Relaxed structures: WAlO4

A uniaxial stress strained WAlO4 along [010]. Positive strain is tensile. The atoms and the rest of the lattice relaxed, so that the only stress is the imposed one.

WAlO4 (Cmmm), relaxed in r2SCAN:
{"group": "Cmmm", "cell": {"a": 6.333, "b": 6.635, "c": 2.827}, "sites": [["Al", "2a", 0, 0, 0], ["O", "4h", 0.1992, 0, 0.5], ["O", "4i", 0, 0.2855, 0], ["W", "2c", 0, 0.5, 0.5]]}

WAlO4 (Cmmm), relaxed in PBEsol:
{"group": "Cmmm", "cell": {"a": 6.347, "b": 6.648, "c": 2.818}, "sites": [["Al", "2a", 0, 0, 0], ["O", "4h", 0.1994, 0, 0.5], ["O", "4i", 0, 0.2859, 0], ["W", "2c", 0, 0.5, 0.5]]}

WAlO4 (Cmmm), relaxed in HSE06:
{"group": "Cmmm", "cell": {"a": 6.32, "b": 6.63, "c": 2.819}, "sites": [["Al", "2a", 0, 0, 0], ["O", "4h", 0.1996, 0, 0.5], ["O", "4i", 0, 0.2866, 0], ["W", "2c", 0, 0.5, 0.5]]}

WAlO4 (Cmmm), -1.5% uniaxial strain along [010], relaxed in r2SCAN:
{"group": "Cmmm", "cell": {"a": 6.334, "b": 6.536, "c": 2.846}, "sites": [["Al", "2a", 0, 0, 0], ["O", "4h", 0.1996, 0, 0.5], ["O", "4i", 0, 0.2848, 0], ["W", "2c", 0, 0.5, 0.5]]}

WAlO4 (Cmmm), -1.5% uniaxial strain along [010], relaxed in PBEsol:
{"group": "Cmmm", "cell": {"a": 6.348, "b": 6.549, "c": 2.836}, "sites": [["Al", "2a", 0, 0, 0], ["O", "4h", 0.1998, 0, 0.5], ["O", "4i", 0, 0.2851, 0], ["W", "2c", 0, 0.5, 0.5]]}

WAlO4 (Cmmm), -1.5% uniaxial strain along [010], relaxed in HSE06:
{"group": "Cmmm", "cell": {"a": 6.322, "b": 6.531, "c": 2.837}, "sites": [["Al", "2a", 0, 0, 0], ["O", "4h", 0.2002, 0, 0.5], ["O", "4i", 0, 0.2857, 0], ["W", "2c", 0, 0.5, 0.5]]}

WAlO4 (Cmmm), -0.75% uniaxial strain along [010], relaxed in r2SCAN:
{"group": "Cmmm", "cell": {"a": 6.334, "b": 6.586, "c": 2.836}, "sites": [["Al", "2a", 0, 0, 0], ["O", "4h", 0.1994, 0, 0.5], ["O", "4i", 0, 0.2851, 0], ["W", "2c", 0, 0.5, 0.5]]}

WAlO4 (Cmmm), -0.75% uniaxial strain along [010], relaxed in PBEsol:
{"group": "Cmmm", "cell": {"a": 6.348, "b": 6.599, "c": 2.826}, "sites": [["Al", "2a", 0, 0, 0], ["O", "4h", 0.1996, 0, 0.5], ["O", "4i", 0, 0.2854, 0], ["W", "2c", 0, 0.5, 0.5]]}

WAlO4 (Cmmm), -0.75% uniaxial strain along [010], relaxed in HSE06:
{"group": "Cmmm", "cell": {"a": 6.321, "b": 6.58, "c": 2.828}, "sites": [["Al", "2a", 0, 0, 0], ["O", "4h", 0.1999, 0, 0.5], ["O", "4i", 0, 0.2861, 0], ["W", "2c", 0, 0.5, 0.5]]}

WAlO4 (Cmmm), +0.75% uniaxial strain along [010], relaxed in r2SCAN:
{"group": "Cmmm", "cell": {"a": 6.332, "b": 6.685, "c": 2.819}, "sites": [["Al", "2a", 0, 0, 0], ["O", "4h", 0.1989, 0, 0.5], ["O", "4i", 0, 0.286, 0], ["W", "2c", 0, 0.5, 0.5]]}

WAlO4 (Cmmm), +0.75% uniaxial strain along [010], relaxed in PBEsol:
{"group": "Cmmm", "cell": {"a": 6.346, "b": 6.698, "c": 2.81}, "sites": [["Al", "2a", 0, 0, 0], ["O", "4h", 0.1991, 0, 0.5], ["O", "4i", 0, 0.2864, 0], ["W", "2c", 0, 0.5, 0.5]]}

WAlO4 (Cmmm), +0.75% uniaxial strain along [010], relaxed in HSE06:
{"group": "Cmmm", "cell": {"a": 6.319, "b": 6.68, "c": 2.811}, "sites": [["Al", "2a", 0, 0, 0], ["O", "4h", 0.1993, 0, 0.5], ["O", "4i", 0, 0.2872, 0], ["W", "2c", 0, 0.5, 0.5]]}

WAlO4 (Cmmm), +1.5% uniaxial strain along [010], relaxed in r2SCAN:
{"group": "Cmmm", "cell": {"a": 6.331, "b": 6.735, "c": 2.811}, "sites": [["Al", "2a", 0, 0, 0], ["O", "4h", 0.1986, 0, 0.5], ["O", "4i", 0, 0.2865, 0], ["W", "2c", 0, 0.5, 0.5]]}

WAlO4 (Cmmm), +1.5% uniaxial strain along [010], relaxed in PBEsol:
{"group": "Cmmm", "cell": {"a": 6.346, "b": 6.748, "c": 2.803}, "sites": [["Al", "2a", 0, 0, 0], ["O", "4h", 0.1988, 0, 0.5], ["O", "4i", 0, 0.287, 0], ["W", "2c", 0, 0.5, 0.5]]}

WAlO4 (Cmmm), +1.5% uniaxial strain along [010], relaxed in HSE06:
{"group": "Cmmm", "cell": {"a": 6.318, "b": 6.73, "c": 2.804}, "sites": [["Al", "2a", 0, 0, 0], ["O", "4h", 0.199, 0, 0.5], ["O", "4i", 0, 0.2879, 0], ["W", "2c", 0, 0.5, 0.5]]}

WAlO4 (Cmmm), +1.5% uniaxial strain along [010], other dimensions held, relaxed in r2SCAN:
{"group": "Cmmm", "cell": {"a": 6.333, "b": 6.735, "c": 2.827}, "sites": [["Al", "2a", 0, 0, 0], ["O", "4h", 0.1985, 0, 0.5], ["O", "4i", 0, 0.287, 0], ["W", "2c", 0, 0.5, 0.5]]}

WAlO4 (Cmmm), +1.5% uniaxial strain along [010], other dimensions held, relaxed in PBEsol:
{"group": "Cmmm", "cell": {"a": 6.347, "b": 6.748, "c": 2.818}, "sites": [["Al", "2a", 0, 0, 0], ["O", "4h", 0.1987, 0, 0.5], ["O", "4i", 0, 0.2875, 0], ["W", "2c", 0, 0.5, 0.5]]}

WAlO4 (Cmmm), +1.5% uniaxial strain along [010], other dimensions held, relaxed in HSE06:
{"group": "Cmmm", "cell": {"a": 6.32, "b": 6.73, "c": 2.819}, "sites": [["Al", "2a", 0, 0, 0], ["O", "4h", 0.1989, 0, 0.5], ["O", "4i", 0, 0.2883, 0], ["W", "2c", 0, 0.5, 0.5]]}
